Tetragonal Ti2TaRu3 from first principles

The starting structure is that of TiRu (Pm-3m), with 1/3 of the Ti replaced by Ta in one ordered arrangement.

VASP relaxed the cell in LDA, with PBE PAW potentials (Ti_sv, Ru_pv, Ta_pv), a 450 eV cutoff, Gaussian smearing of 0.1 eV. That geometry also served for rSCAN (Quantum ESPRESSO). A copy was also relaxed with the machine-learned potential SevenNet-l3i5.

Computing times, on virtual CPUs of a shared server
Method | k-points | One run
LDA (VASP) | 12×12×4 | not given
rSCAN (Quantum ESPRESSO) | 12×12×4 | 5.1 min on 6 CPUs
SevenNet-l3i5 | n/a | under 1 s on 1 CPU
One run is the wall time to compute the 6-atom cell from scratch, at fixed geometry with those k-points, plus any analysis of its bands, orbitals and charges, which differs between methods.

The density of states is a broadened average over interpolated bands, and can be 20% or more from the value at the Fermi level itself.

Method | Formation energy (eV/atom) | Volume per atom (Å³) | Density of states at E_F (states/eV per atom)
LDA | −0.613 | 14.26 | 0.53
SevenNet-l3i5 | −0.656 | 15.18 | n/a
rSCAN | n/a | n/a | 0.46

It has no band gap in LDA, and the states at the Fermi level are mainly Ru d, Ti d and Ta d.

At 0 K, SevenNet-l3i5 finds it unstable against strain.

The crystal is tetragonal (P4/mmm). Its primitive cell in extended XYZ format, in Å:
6
Lattice="3.0456 0 0 0 3.0456 0 0 0 9.2255" pbc="T T T"
Ti 0 0 3.119
Ti 0 0 6.107
Ru 1.523 1.523 1.616
Ru 1.523 1.523 4.613
Ru 1.523 1.523 7.609
Ta 0 0 0